Relaxed structures: WTe2

In WTe2, every Te atom was replaced by S or Se. Each began in the structure of WTe2, and the atoms and the lattice relaxed within its symmetry.

WS2 (Pnma), relaxed in rVV10:
{"group": "Pnma", "cell": {"a": 5.777, "b": 3.282, "c": 12.073}, "sites": [["S", "4c", 0.084, 0.25, 0.3917], ["S", "4c", 0.09, 0.75, 0.1441], ["W", "4c", 0.1967, 0.25, 0.0057]]}

WSe2 (Pnma), relaxed in rVV10:
{"group": "Pnma", "cell": {"a": 6.001, "b": 3.353, "c": 13.141}, "sites": [["Se", "4c", 0.0786, 0.25, 0.3928], ["Se", "4c", 0.0833, 0.75, 0.1455], ["W", "4c", 0.1888, 0.25, 0.0069]]}

WSe2 (Pnma), held on the lattice of WTe2, relaxed in rVV10:
{"group": "Pnma", "cell": {"a": 6.372, "b": 3.569, "c": 14.277}, "sites": [["Se", "4c", 0.0898, 0.25, 0.4084], ["Se", "4c", 0.0939, 0.75, 0.1285], ["W", "4c", 0.1844, 0.25, 0.0039]]}
